Trigonal HoCrTeO6 from first principles

The starting structure is Materials Project mp-1105351.

Method
VASP relaxed the atoms and the lattice in PBE+U, with PBE PAW potentials (O, Cr_pv, Te, Ho_3), a 520 eV cutoff, Gaussian smearing of 0.05 eV, U = 3.7 eV on Cr d and 5×5×3 k-points along the computed cell's own vectors. r2SCAN was run once at that geometry, with no U, from the same starting spins. Its potential for Cr has the 3p shell in the core. The spins are collinear and spin–orbit coupling is left out, so no moment has an orbital part. An atom's moment is the part within a sphere round it, so the atoms' moments needn't add up to the cell's. In a test, such moments on V to Ni lay typically 0.2 to 0.4 μB from measured ordered moments. In a test, a search of spin orders like the one below ended with antiparallel spins for three in four known antiferromagnets, and with parallel ones for seven in eight ferromagnets.

Computing times, on virtual CPUs of a shared Intel Xeon server
Method | k-points | Work | Runs | Total CPU time
PBE+U (VASP) | 5×5×3 | 1 cell of 18 atoms, relaxed | 3 | 30 min
r2SCAN (VASP) | 5×5×3 | 1 cell of 18 atoms, fixed geometry | 1 | 18 min
A total includes any relaxation, mostly from another method's geometry, and further runs for band edges, spin states, other properties or references, whose cells and meshes can differ.

The 4f electrons of Ho are frozen in the core, as in Ho³⁺, so no computed moment includes theirs. By Hund's rules the free ion has 10 μB, from spin and orbit together, and a crystal's field can lower that. The PBE+U formation energy is against the pure elements, each relaxed by the same method but with no U on Cr. It includes the fitted corrections of Wang et al. (2021) that the Materials Project uses: −0.687 eV for each O and −1.999 eV for each Cr. In a test on known compounds, such values lay typically 0.05 eV per atom from measured enthalpies, and over 0.18 in one case of ten. It doesn't show whether the crystal is stable against other compounds.

Structure
The crystal is trigonal (P-31c). Its 18-atom cell in POSCAR format:
HoCrTeO6
1.0
5.1811 0 0
-2.5906 4.487 0
0 0 9.7463
O Cr Te Ho
12 2 2 2
Direct
0.6461 0.6364 0.3611
0.9903 0.3539 0.3611
0.3636 0.0097 0.3611
0.3539 0.3636 0.6389
0.0097 0.6461 0.6389
0.6364 0.9903 0.6389
0.3636 0.3539 0.1389
0.9903 0.6364 0.1389
0.6461 0.0097 0.1389
0.6364 0.6461 0.8611
0.0097 0.3636 0.8611
0.3539 0.9903 0.8611
0.3333 0.6667 0.25
0.6667 0.3333 0.75
0.3333 0.6667 0.75
0.6667 0.3333 0.25
0 0 0.5
0 0 0

Spin moments in μB, without the 4f electrons of Ho, in the same order of atoms:
PBE+U: −0.01 −0.01 −0.01 −0.01 −0.01 −0.01 −0.01 −0.01 −0.01 −0.01 −0.01 −0.01 2.92 2.92 0.02 0.02 0.01 0.01
r2SCAN: 0.00 0.00 0.00 0.00 0.00 0.00 0.00 0.00 0.00 0.00 0.00 0.00 2.85 2.85 0.03 0.03 0.01 0.01

Results
Net spin moment of the 18-atom cell, without the 4f electrons of Ho: PBE+U gives 6.00 μB, r2SCAN gives 6.01 μB
Formation energy: PBE+U gives −2.548 eV/atom
Volume: PBE+U gives 12.59 Å³ per atom

In PBE+U the state given has parallel spins, and a gap at the computed k-points. Its spins started with sizes of 4 μB on Cr. The crystal was first relaxed from a start with parallel spins, and one other pattern of signs was then tried at that geometry. The first state is the one given. The other had antiparallel spins that cancel, and lay within 1 meV per atom of Cr of it, above or below. So small a difference leaves the true order open. The relaxation kept the symmetry of the atoms and their starting spins. Any distortions of under 0.02 Å were then averaged out.